Relaxed structures: Zr2Al3

The outermost plane of Al on both faces of a (110) film of Zr2Al3 was replaced by Zn, Ga or Sn. The film has 20 atoms in its cell. They relaxed, at the in-plane lattice that an earlier step gave it.

A (110) film of Zr2Al3, about 9 Å thick ({210} on the underlying cubic axes), relaxed in PBEsol:
20
Lattice="4.1584 0 0 0 9.3554 0 0 0 21.6947" pbc="T T F"
Zr 0 1.112 6.7
Al 2.079 5.665 6.829
Al 2.079 2.887 7.516
Zr 0 7.482 7.679
Al 0 4.624 8.261
Al 2.079 0.042 8.512
Zr 0 2.007 9.4
Al 2.079 6.656 9.463
Al 2.079 3.735 10.341
Zr 0 8.506 10.601
Zr 0 5.527 11.093
Al 2.079 0.943 11.353
Al 2.079 7.377 12.231
Zr 0 2.671 12.295
Al 2.079 4.636 13.182
Al 0 0.054 13.434
Zr 0 6.551 14.016
Al 2.079 1.791 14.178
Al 2.079 8.368 14.865
Zr 0 3.565 14.995

A (110) film of Zr2Al3, about 9 Å thick ({210} on the underlying cubic axes), with Zn for the outermost Al, relaxed in PBEsol:
20
Lattice="4.1584 0 0 0 9.3554 0 0 0 21.2948" pbc="T T F"
Zr 0 1.027 6.529
Zn 2.079 5.586 6.86
Al 2.079 2.795 7.347
Zr 0 7.464 7.534
Al 0 4.561 8.025
Al 2.079 0.01 8.329
Zr 0 1.976 9.217
Al 2.079 6.703 9.308
Al 2.079 3.722 10.123
Zr 0 8.521 10.429
Zr 0 5.512 10.866
Al 2.079 0.955 11.172
Al 2.079 7.33 11.987
Zr 0 2.702 12.078
Al 2.079 4.668 12.966
Al 0 0.117 13.27
Zr 0 6.569 13.761
Al 2.079 1.883 13.947
Zn 2.079 8.448 14.435
Zr 0 3.651 14.766

A (110) film of Zr2Al3, about 9 Å thick ({210} on the underlying cubic axes), with Ga for the outermost Al, relaxed in PBEsol:
20
Lattice="4.1584 0 0 0 9.3554 0 0 0 21.2948" pbc="T T F"
Zr 0 1.111 6.506
Ga 2.079 5.689 6.723
Al 2.079 2.886 7.316
Zr 0 7.458 7.471
Al 0 4.611 8.04
Al 2.079 0.04 8.313
Zr 0 2.011 9.199
Al 2.079 6.677 9.285
Al 2.079 3.733 10.141
Zr 0 8.51 10.405
Zr 0 5.523 10.89
Al 2.079 0.945 11.153
Al 2.079 7.356 12.01
Zr 0 2.667 12.096
Al 2.079 4.638 12.982
Al 0 0.066 13.254
Zr 0 6.575 13.823
Al 2.079 1.792 13.979
Ga 2.079 8.344 14.572
Zr 0 3.567 14.789

A (110) film of Zr2Al3, about 9 Å thick ({210} on the underlying cubic axes), with Sn for the outermost Al, relaxed in PBEsol:
20
Lattice="4.1584 0 0 0 9.3554 0 0 0 21.2948" pbc="T T F"
Sn 2.079 5.631 6.375
Zr 0 1.088 6.539
Al 2.079 2.882 7.327
Zr 0 7.467 7.433
Al 0 4.655 8.137
Al 2.079 0.032 8.321
Zr 0 2.028 9.207
Al 2.079 6.626 9.237
Al 2.079 3.757 10.162
Zr 0 8.49 10.358
Zr 0 5.543 10.937
Al 2.079 0.921 11.133
Zr 0 2.65 12.087
Al 2.079 7.407 12.058
Al 2.079 4.646 12.973
Al 0 0.023 13.158
Zr 0 6.566 13.862
Al 2.079 1.796 13.968
Zr 0 3.59 14.755
Sn 2.079 8.402 14.919
